Crystal record: Ta2V2CN3 (P-6m2)

Ta2V2CN3 was modelled from Ta2Nb2CN3 (P-6m2; itself made from NbN by substitution) by replacing Nb by V.

How was it computed?
VASP relaxed the cell in PBE, with PBE PAW potentials (C, N, V_sv, Ta_pv), a 520 eV cutoff, Gaussian smearing of 0.1 eV. A copy was also relaxed with the machine-learned potential PET-OMAD-S.

Computing times, on virtual CPUs of a shared server
Method | k-points | One run
PBE (VASP) | 13×13×3 | 68 s on 1 CPU
r2SCAN (VASP) | 13×13×3 | 3.4 min on 1 CPU
PET-OMAD-S | n/a | under 1 s on 1 CPU
One run is the wall time to compute the 8-atom cell from scratch, at fixed geometry with those k-points, plus any analysis of its bands, orbitals and charges, which differs between methods.

The density of states is a broadened average over interpolated bands, and can be 20% or more from the value at the Fermi level itself. In a related crystal, the density of states at E_F still moved on a denser k-mesh. The formation energy's elemental references include diamond-cubic C.

Where are the atoms?
The crystal is hexagonal, P-6m2 (No. 187), with a = 3.019 Å, c = 10.206 Å. Its sites are C 1e (2/3, 1/3, 0); N 2g (0, 0, 0.2685), 1d (1/3, 2/3, 1/2); V 2i (2/3, 1/3, 0.3788); Ta 2h (1/3, 2/3, 0.1398).

What is known of its stability?
At 0 K, PET-OMAD-S finds it unstable, with imaginary vibration in a supercell of 32 atoms (down to 77i cm⁻¹).

What does the calculation predict?
Property | Method and value
Formation energy (eV/atom) | PBE gives −0.828, PET-OMAD-S gives −1.000
Volume per atom (Å³) | PBE gives 10.07, PET-OMAD-S gives 9.73
Bulk modulus (GPa) | PET-OMAD-S gives 314
Density of states at E_F (states/eV per atom) | PBE gives 0.54

It has no band gap in PBE, and the states at the Fermi level are mainly V d.